Relaxed structures: TiRu

One point defect at a time was put into TiRu: Ti vacancy; Ru-on-Ti antisite; Ru vacancy. The perfect cell has 32 atoms. Its lattice was held, and the atoms relaxed.

A neutral Ru-on-Ti antisite in TiRu (Pm-3m), 32-atom cell, relaxed in PBE (Quantum ESPRESSO):
{"group": "Fm-3m", "cell": {"a": 12.322}, "sites": [["Ru", "4a", 0, 0, 0], ["Ru", "32f", 0.125, 0.125, 0.375], ["Ru", "32f", 0.1267, 0.1267, 0.1267], ["Ti", "4b", 0, 0, 0.5], ["Ti", "8c", 0.25, 0.25, 0.25], ["Ti", "24d", 0, 0.25, 0.25], ["Ti", "24e", 0, 0, 0.2448]]}
